Relaxed structures: Ca3Mg2Ga4

Films of Ca3Mg2Ga4 were cut with (010) or (110) faces. Each has the bulk's composition, and bare surfaces. Indices refer to the conventional cell of the ordered crystal (C2/m). The in-plane lattice was held at the bulk's, and all atoms relaxed.

The (010) surface of Ca3Mg2Ga4 (C2/m), 9.0 Å film, relaxed in PBEsol:
36
Lattice="8.8023 -0.0004 0 -4.1248 10.5838 0 0 0 19.7461" pbc="T T F"
Mg 2.575 2.711 6.308
Mg 2.102 7.872 6.308
Ga 1.065 5.198 6.479
Ga 3.612 5.386 6.479
Ca 5.877 1.358 6.608
Ga -0.177 2.863 6.575
Ca -2.062 5.292 6.584
Ga 4.855 7.72 6.575
Ca -1.199 9.225 6.608
Ga 3.202 1.061 8.433
Ga 1.475 9.523 8.433
Ca 0 0 8.627
Mg 4.543 3.751 8.589
Mg 0.134 6.832 8.589
Ga 7.277 3.037 8.754
Ga -2.6 7.546 8.754
Ca 1.325 3.837 9.272
Ca 3.352 6.746 9.272
Ca 5.415 1.454 10.474
Ca -0.737 9.129 10.474
Ga -0.537 2.254 10.992
Ga 5.215 8.329 10.992
Ca -2.062 5.292 11.119
Mg 2.197 1.54 11.157
Mg 2.481 9.043 11.157
Ga 3.537 4.231 11.313
Ga 1.14 6.353 11.313
Ca 0.863 3.933 13.138
Ca 3.814 6.65 13.138
Ca 0 0 13.162
Ga 6.917 2.428 13.171
Ga -2.239 8.155 13.171
Ga 5.675 0.094 13.267
Ga -0.997 10.49 13.267
Mg 4.165 2.581 13.438
Mg 0.513 8.003 13.438

The (010) surface of Ca3Mg2Ga4 (C2/m), 9.0 Å film, relaxed in r2SCAN:
36
Lattice="8.8733 0.1 0 -4.0373 10.8523 0 0 0 19.7461" pbc="T T F"
Mg 2.609 2.91 6.322
Mg 2.227 8.043 6.322
Ga 1.142 5.392 6.53
Ga 3.694 5.56 6.53
Ca 5.964 1.475 6.614
Ga -0.125 3.002 6.615
Ga 4.961 7.95 6.615
Ca -1.128 9.477 6.614
Ca -2.019 5.426 6.7
Ga 3.21 1.153 8.361
Ga 1.626 9.8 8.361
Mg 4.577 3.816 8.605
Mg 0.259 7.136 8.605
Ca 0 0 8.686
Ga 7.365 3.185 8.758
Ga -2.529 7.767 8.758
Ca 1.322 4.064 9.332
Ca 3.514 6.889 9.332
Ca 5.533 1.463 10.414
Ca -0.697 9.49 10.414
Ga -0.51 2.341 10.988
Ga 5.346 8.611 10.988
Mg 2.278 1.71 11.141
Ca -2.019 5.426 11.06
Mg 2.558 9.242 11.141
Ga 3.644 4.374 11.385
Ga 1.192 6.579 11.385
Ca 0 0 13.047
Ga 6.979 2.524 13.131
Ca 0.891 4.051 13.132
Ca 3.945 6.901 13.132
Ga -2.143 8.428 13.131
Ga 5.713 0.134 13.216
Ga -0.877 10.819 13.216
Mg 4.246 2.616 13.424
Mg 0.59 8.336 13.424

The (110) surface of Ca3Mg2Ga4 (C2/m), 12.4 Å film, relaxed in PBEsol:
27
Lattice="8.8023 -0.0004 0 -2.0624 5.75 0 0 0 24.3347" pbc="T T F"
Ca 5.653 0.526 6.588
Mg 2.211 0.946 6.835
Ga -0.409 1.877 7.116
Ga 3.567 3.342 7.555
Ga 1.134 4.204 7.791
Ca 6.613 4.142 8.103
Ga 7.101 0.955 9.209
Mg 4.398 1.463 9.368
Ca 1.16 1.806 9.723
Ca 3.462 4.429 10.612
Mg 0.184 4.743 10.627
Ga 6.315 5.383 11.088
Ga 3.366 1.431 11.871
Ca 6.74 2.235 12.167
Ga 1.312 3.038 12.464
Ga 5.103 4.836 13.247
Ca 1.216 0.041 13.722
Mg 2.431 5.477 13.708
Ca 3.518 2.664 14.611
Mg 0.28 3.007 14.967
Ga 6.379 3.514 15.126
Ca 6.867 0.328 16.232
Ga 3.544 0.266 16.544
Ga 1.111 1.128 16.779
Ga 5.087 2.593 17.219
Mg 2.467 3.524 17.499
Ca -0.975 3.944 17.747
